Relaxed structures: NbAu2

In NbAu2, one Nb atom in 9 was replaced by Ag, Cd or In. All runs used one cell of 27 atoms, in which the atoms and the lattice relaxed.

Ag substituting for Nb in NbAu2 (P6/mmm), 1 in 9, relaxed in r2SCAN:
{"group": "P6/mmm", "cell": {"a": 8.091, "c": 8.258}, "sites": [["Ag", "1a", 0, 0, 0], ["Au", "6k", 0, 0.3338, 0.5], ["Au", "12n", 0, 0.3341, 0.1666], ["Nb", "2c", "1/3", "2/3", 0], ["Nb", "2e", 0, 0, 0.3477], ["Nb", "4h", "1/3", "2/3", 0.3309]]}

Ag substituting for Nb in NbAu2 (P6/mmm), 1 in 9, relaxed in PBEsol:
{"group": "P6/mmm", "cell": {"a": 8.02, "c": 8.205}, "sites": [["Ag", "1a", 0, 0, 0], ["Au", "6k", 0, 0.3336, 0.5], ["Au", "12n", 0, 0.3342, 0.1665], ["Nb", "2c", "1/3", "2/3", 0], ["Nb", "2e", 0, 0, 0.3453], ["Nb", "4h", "1/3", "2/3", 0.3314]]}

Ag substituting for Nb in NbAu2 (P6/mmm), 1 in 9, relaxed in r2SCAN+SOC:
{"group": "P6/mmm", "cell": {"a": 8.068, "c": 8.248}, "sites": [["Ag", "1a", 0, 0, 0], ["Au", "6k", 0, 0.3338, 0.5], ["Au", "12n", 0, 0.3341, 0.1666], ["Nb", "2c", "1/3", "2/3", 0], ["Nb", "2e", 0, 0, 0.347], ["Nb", "4h", "1/3", "2/3", 0.3311]]}

Ag substituting for Nb in NbAu2 (P6/mmm), 1 in 9, relaxed in HSE06:
{"group": "P6/mmm", "cell": {"a": 8.092, "c": 8.217}, "sites": [["Ag", "1a", 0, 0, 0], ["Au", "6k", 0, 0.3339, 0.5], ["Au", "12n", 0, 0.3342, 0.1666], ["Nb", "2c", "1/3", "2/3", 0], ["Nb", "2e", 0, 0, 0.3502], ["Nb", "4h", "1/3", "2/3", 0.3305]]}

Ag substituting for Nb in NbAu2 (P6/mmm), 1 in 9, relaxed in HISS:
{"group": "P6/mmm", "cell": {"a": 8.078, "c": 8.208}, "sites": [["Ag", "1a", 0, 0, 0], ["Au", "6k", 0, 0.3339, 0.5], ["Au", "12n", 0, 0.3341, 0.1666], ["Nb", "2c", "1/3", "2/3", 0], ["Nb", "2e", 0, 0, 0.3506], ["Nb", "4h", "1/3", "2/3", 0.3318]]}

Cd substituting for Nb in NbAu2 (P6/mmm), 1 in 9, relaxed in r2SCAN:
{"group": "P6/mmm", "cell": {"a": 8.099, "c": 8.279}, "sites": [["Au", "6k", 0, 0.3342, 0.5], ["Au", "12n", 0, 0.3345, 0.1672], ["Cd", "1a", 0, 0, 0], ["Nb", "2c", "1/3", "2/3", 0], ["Nb", "2e", 0, 0, 0.3521], ["Nb", "4h", "1/3", "2/3", 0.3304]]}

Cd substituting for Nb in NbAu2 (P6/mmm), 1 in 9, relaxed in PBEsol:
{"group": "P6/mmm", "cell": {"a": 8.028, "c": 8.228}, "sites": [["Au", "6k", 0, 0.334, 0.5], ["Au", "12n", 0, 0.3346, 0.1672], ["Cd", "1a", 0, 0, 0], ["Nb", "2c", "1/3", "2/3", 0], ["Nb", "2e", 0, 0, 0.3495], ["Nb", "4h", "1/3", "2/3", 0.331]]}

Cd substituting for Nb in NbAu2 (P6/mmm), 1 in 9, relaxed in r2SCAN+SOC:
{"group": "P6/mmm", "cell": {"a": 8.074, "c": 8.272}, "sites": [["Au", "6k", 0, 0.3342, 0.5], ["Au", "12n", 0, 0.3345, 0.1673], ["Cd", "1a", 0, 0, 0], ["Nb", "2c", "1/3", "2/3", 0], ["Nb", "2e", 0, 0, 0.3509], ["Nb", "4h", "1/3", "2/3", 0.3303]]}

Cd substituting for Nb in NbAu2 (P6/mmm), 1 in 9, relaxed in HSE06:
{"group": "P6/mmm", "cell": {"a": 8.105, "c": 8.233}, "sites": [["Au", "6k", 0, 0.3345, 0.5], ["Au", "12n", 0, 0.3347, 0.1672], ["Cd", "1a", 0, 0, 0], ["Nb", "2c", "1/3", "2/3", 0], ["Nb", "2e", 0, 0, 0.3555], ["Nb", "4h", "1/3", "2/3", 0.33]]}

Cd substituting for Nb in NbAu2 (P6/mmm), 1 in 9, relaxed in HISS:
{"group": "P6/mmm", "cell": {"a": 8.094, "c": 8.216}, "sites": [["Au", "6k", 0, 0.3345, 0.5], ["Au", "12n", 0, 0.3345, 0.1671], ["Cd", "1a", 0, 0, 0], ["Nb", "2c", "1/3", "2/3", 0], ["Nb", "2e", 0, 0, 0.3564], ["Nb", "4h", "1/3", "2/3", 0.3309]]}

In substituting for Nb in NbAu2 (P6/mmm), 1 in 9, relaxed in r2SCAN:
{"group": "P6/mmm", "cell": {"a": 8.109, "c": 8.28}, "sites": [["Au", "6k", 0, 0.3342, 0.5], ["Au", "12n", 0, 0.3348, 0.1679], ["In", "1a", 0, 0, 0], ["Nb", "2c", "1/3", "2/3", 0], ["Nb", "2e", 0, 0, 0.3508], ["Nb", "4h", "1/3", "2/3", 0.3308]]}

In substituting for Nb in NbAu2 (P6/mmm), 1 in 9, relaxed in PBEsol:
{"group": "P6/mmm", "cell": {"a": 8.037, "c": 8.231}, "sites": [["Au", "6k", 0, 0.3339, 0.5], ["Au", "12n", 0, 0.335, 0.1679], ["In", "1a", 0, 0, 0], ["Nb", "2c", "1/3", "2/3", 0], ["Nb", "2e", 0, 0, 0.3483], ["Nb", "4h", "1/3", "2/3", 0.3313]]}

In substituting for Nb in NbAu2 (P6/mmm), 1 in 9, relaxed in r2SCAN+SOC:
{"group": "P6/mmm", "cell": {"a": 8.081, "c": 8.276}, "sites": [["Au", "6k", 0, 0.3341, 0.5], ["Au", "12n", 0, 0.3349, 0.168], ["In", "1a", 0, 0, 0], ["Nb", "2c", "1/3", "2/3", 0], ["Nb", "2e", 0, 0, 0.349], ["Nb", "4h", "1/3", "2/3", 0.3308]]}

In substituting for Nb in NbAu2 (P6/mmm), 1 in 9, relaxed in HSE06:
{"group": "P6/mmm", "cell": {"a": 8.111, "c": 8.235}, "sites": [["Au", "6k", 0, 0.3344, 0.5], ["Au", "12n", 0, 0.3349, 0.1678], ["In", "1a", 0, 0, 0], ["Nb", "2c", "1/3", "2/3", 0], ["Nb", "2e", 0, 0, 0.3557], ["Nb", "4h", "1/3", "2/3", 0.3296]]}

In substituting for Nb in NbAu2 (P6/mmm), 1 in 9, relaxed in HISS:
{"group": "P6/mmm", "cell": {"a": 8.101, "c": 8.22}, "sites": [["Au", "6k", 0, 0.3345, 0.5], ["Au", "12n", 0, 0.3347, 0.1677], ["In", "1a", 0, 0, 0], ["Nb", "2c", "1/3", "2/3", 0], ["Nb", "2e", 0, 0, 0.3565], ["Nb", "4h", "1/3", "2/3", 0.3308]]}
